Relaxed structures: As2Se3

In As2Se3, every Se atom was replaced by S or Te. Each began in the structure of As2Se3, and the atoms and the lattice relaxed within its symmetry.

As2Se3 (C2/m), relaxed in r2SCAN+D3(BJ) (VASP):
{"group": "C2/m", "cell": {"a": 13.629, "b": 3.731, "c": 9.466, "beta": 94.94}, "sites": [["As", "4i", 0.1157, 0, 0.434], ["As", "4i", 0.2043, 0.5, 0.1379], ["Se", "4i", 0.0336, 0.5, 0.2889], ["Se", "4i", 0.1305, 0, 0.9659], ["Se", "4i", 0.2265, 0.5, 0.6646]]}

As2Se3 (C2/m), relaxed in LDA (SIESTA):
{"group": "C2/m", "cell": {"a": 12.992, "b": 3.757, "c": 9.183, "beta": 96.72}, "sites": [["As", "4i", 0.1112, 0, 0.4486], ["As", "4i", 0.1966, 0.5, 0.138], ["Se", "4i", 0.0247, 0.5, 0.2845], ["Se", "4i", 0.1207, 0, 0.9586], ["Se", "4i", 0.2201, 0.5, 0.6576]]}

As2S3 (C2/m), relaxed in LDA (SIESTA) (doubtful: it relaxed to a cell whose proportions differ from the given one's by over 8%):
{"group": "C2/m", "cell": {"a": 12.465, "b": 3.586, "c": 8.826, "beta": 97.22}, "sites": [["As", "4i", 0.1128, 0, 0.4488], ["As", "4i", 0.1962, 0.5, 0.137], ["S", "4i", 0.0281, 0.5, 0.2874], ["S", "4i", 0.1239, 0, 0.96], ["S", "4i", 0.2236, 0.5, 0.6559]]}

As2Te3 (C2/m), relaxed in LDA (SIESTA):
{"group": "C2/m", "cell": {"a": 13.917, "b": 4.04, "c": 9.649, "beta": 96.49}, "sites": [["As", "4i", 0.1111, 0, 0.4525], ["As", "4i", 0.1974, 0.5, 0.1407], ["Te", "4i", 0.0239, 0.5, 0.2835], ["Te", "4i", 0.1192, 0, 0.9572], ["Te", "4i", 0.2178, 0.5, 0.658]]}

As2S3 (C2/m), held on the lattice of As2Se3, relaxed in r2SCAN+D3(BJ) (VASP):
{"group": "C2/m", "cell": {"a": 13.622, "b": 3.73, "c": 9.469, "beta": 94.91}, "sites": [["As", "4i", 0.115, 0, 0.4195], ["As", "4i", 0.2053, 0.5, 0.1307], ["S", "4i", 0.0354, 0.5, 0.2979], ["S", "4i", 0.1423, 0, 0.9607], ["S", "4i", 0.2403, 0.5, 0.6803]]}

As2S3 (C2/m), held on the lattice of As2Se3, relaxed in rev-vdW-DF2 (VASP):
{"group": "C2/m", "cell": {"a": 13.442, "b": 3.781, "c": 9.402, "beta": 95.92}, "sites": [["As", "4i", 0.1234, 0, 0.4305], ["As", "4i", 0.2066, 0.5, 0.1369], ["S", "4i", 0.0454, 0.5, 0.2926], ["S", "4i", 0.136, 0, 0.9786], ["S", "4i", 0.2262, 0.5, 0.6636]]}

As2S3 (C2/m), held on the lattice of As2Se3, relaxed in LDA (SIESTA):
{"group": "C2/m", "cell": {"a": 12.985, "b": 3.757, "c": 9.188, "beta": 96.76}, "sites": [["As", "4i", 0.1219, 0, 0.4435], ["As", "4i", 0.203, 0.5, 0.1407], ["S", "4i", 0.0436, 0.5, 0.2918], ["S", "4i", 0.1303, 0, 0.9818], ["S", "4i", 0.2218, 0.5, 0.6535]]}
